Relaxed structures: Ti2Sn3S4Se6

In Ti2Sn3S4Se6, every Sn atom was replaced by V, Zr or W. Each began in the structure of Ti2Sn3S4Se6, and the atoms and the lattice relaxed within its symmetry.

Ti2Sn3S4Se6 (P3m1), relaxed in rVV10:
{"group": "P3m1", "cell": {"a": 3.734, "c": 29.886}, "sites": [["S", "1b", "1/3", "2/3", 0.4424], ["S", "1b", "1/3", "2/3", 0.6462], ["S", "1c", "2/3", "1/3", 0.3555], ["S", "1c", "2/3", "1/3", 0.741], ["Se", "1b", "1/3", "2/3", 0.0603], ["Se", "1b", "1/3", "2/3", 0.2591], ["Se", "1b", "1/3", "2/3", 0.8469], ["Se", "1c", "2/3", "1/3", 0.1596], ["Se", "1c", "2/3", "1/3", 0.5404], ["Se", "1c", "2/3", "1/3", 0.9485], ["Sn", "1a", 0, 0, 0.0044], ["Sn", "1a", 0, 0, 0.596], ["Sn", "1a", 0, 0, 0.7911], ["Ti", "1a", 0, 0, 0.2095], ["Ti", "1a", 0, 0, 0.3991]]}

Ti2Sn3S4Se6 (P3m1), relaxed in r2SCAN+rVV10:
{"group": "P3m1", "cell": {"a": 3.667, "c": 30.274}, "sites": [["S", "1b", "1/3", "2/3", 0.4415], ["S", "1b", "1/3", "2/3", 0.644], ["S", "1c", "2/3", "1/3", 0.3557], ["S", "1c", "2/3", "1/3", 0.7435], ["Se", "1b", "1/3", "2/3", 0.0584], ["Se", "1b", "1/3", "2/3", 0.2578], ["Se", "1b", "1/3", "2/3", 0.8456], ["Se", "1c", "2/3", "1/3", 0.1606], ["Se", "1c", "2/3", "1/3", 0.5419], ["Se", "1c", "2/3", "1/3", 0.9509], ["Sn", "1a", 0, 0, 0.0046], ["Sn", "1a", 0, 0, 0.5955], ["Sn", "1a", 0, 0, 0.792], ["Ti", "1a", 0, 0, 0.2093], ["Ti", "1a", 0, 0, 0.3987]]}

Ti2V3S4Se6 (P3m1), spin-polarized, relaxed in r2SCAN+rVV10:
{"group": "P3m1", "cell": {"a": 3.404, "c": 29.873}, "sites": [["S", "1b", "1/3", "2/3", 0.4515], ["S", "1b", "1/3", "2/3", 0.6495], ["S", "1c", "2/3", "1/3", 0.3571], ["S", "1c", "2/3", "1/3", 0.7453], ["Se", "1b", "1/3", "2/3", 0.048], ["Se", "1b", "1/3", "2/3", 0.257], ["Se", "1b", "1/3", "2/3", 0.8421], ["Se", "1c", "2/3", "1/3", 0.1512], ["Se", "1c", "2/3", "1/3", 0.5527], ["Se", "1c", "2/3", "1/3", 0.9454], ["Ti", "1a", 0, 0, 0.2042], ["Ti", "1a", 0, 0, 0.4044], ["V", "1a", 0, 0, 0.6056], ["V", "1a", 0, 0, 0.7892], ["V", "1a", 0, 0, 0.9967]]}

Ti2Zr3S4Se6 (P3m1), relaxed in r2SCAN+rVV10:
{"group": "P3m1", "cell": {"a": 3.652, "c": 29.952}, "sites": [["S", "1b", "1/3", "2/3", 0.4431], ["S", "1b", "1/3", "2/3", 0.6454], ["S", "1c", "2/3", "1/3", 0.356], ["S", "1c", "2/3", "1/3", 0.7444], ["Se", "1b", "1/3", "2/3", 0.0574], ["Se", "1b", "1/3", "2/3", 0.257], ["Se", "1b", "1/3", "2/3", 0.8472], ["Se", "1c", "2/3", "1/3", 0.1584], ["Se", "1c", "2/3", "1/3", 0.5425], ["Se", "1c", "2/3", "1/3", 0.9486], ["Ti", "1a", 0, 0, 0.2078], ["Ti", "1a", 0, 0, 0.3997], ["Zr", "1a", 0, 0, 0.0029], ["Zr", "1a", 0, 0, 0.5976], ["Zr", "1a", 0, 0, 0.792]]}

Ti2W3S4Se6 (P3m1), unstable to distortion according to a learned potential, relaxed in r2SCAN+rVV10:
{"group": "P3m1", "cell": {"a": 3.365, "c": 30.598}, "sites": [["S", "1b", "1/3", "2/3", 0.4498], ["S", "1b", "1/3", "2/3", 0.6483], ["S", "1c", "2/3", "1/3", 0.3565], ["S", "1c", "2/3", "1/3", 0.7412], ["Se", "1b", "1/3", "2/3", 0.0543], ["Se", "1b", "1/3", "2/3", 0.2591], ["Se", "1b", "1/3", "2/3", 0.8429], ["Se", "1c", "2/3", "1/3", 0.1547], ["Se", "1c", "2/3", "1/3", 0.5465], ["Se", "1c", "2/3", "1/3", 0.9466], ["Ti", "1a", 0, 0, 0.2071], ["Ti", "1a", 0, 0, 0.4029], ["W", "1a", 0, 0, 0.0005], ["W", "1a", 0, 0, 0.6009], ["W", "1a", 0, 0, 0.7886]]}

Ti2V3S4Se6 (P3m1), held on the lattice of Ti2Sn3S4Se6, spin-polarized, relaxed in rVV10:
{"group": "P3m1", "cell": {"a": 3.735, "c": 29.887}, "sites": [["S", "1b", "1/3", "2/3", 0.4479], ["S", "1b", "1/3", "2/3", 0.6488], ["S", "1c", "2/3", "1/3", 0.3603], ["S", "1c", "2/3", "1/3", 0.7555], ["Se", "1b", "1/3", "2/3", 0.0418], ["Se", "1b", "1/3", "2/3", 0.2482], ["Se", "1b", "1/3", "2/3", 0.8449], ["Se", "1c", "2/3", "1/3", 0.148], ["Se", "1c", "2/3", "1/3", 0.5588], ["Se", "1c", "2/3", "1/3", 0.9454], ["Ti", "1a", 0, 0, 0.1984], ["Ti", "1a", 0, 0, 0.4044], ["V", "1a", 0, 0, 0.6104], ["V", "1a", 0, 0, 0.7935], ["V", "1a", 0, 0, 0.9937]]}

Ti2V3S4Se6 (P3m1), held on the lattice of Ti2Sn3S4Se6, spin-polarized, relaxed in r2SCAN+rVV10:
{"group": "P3m1", "cell": {"a": 3.668, "c": 30.258}, "sites": [["S", "1b", "1/3", "2/3", 0.446], ["S", "1b", "1/3", "2/3", 0.6496], ["S", "1c", "2/3", "1/3", 0.3596], ["S", "1c", "2/3", "1/3", 0.7581], ["Se", "1b", "1/3", "2/3", 0.0407], ["Se", "1b", "1/3", "2/3", 0.245], ["Se", "1b", "1/3", "2/3", 0.8462], ["Se", "1c", "2/3", "1/3", 0.1472], ["Se", "1c", "2/3", "1/3", 0.5609], ["Se", "1c", "2/3", "1/3", 0.9462], ["Ti", "1a", 0, 0, 0.1962], ["Ti", "1a", 0, 0, 0.4031], ["V", "1a", 0, 0, 0.6117], ["V", "1a", 0, 0, 0.7958], ["V", "1a", 0, 0, 0.9937]]}
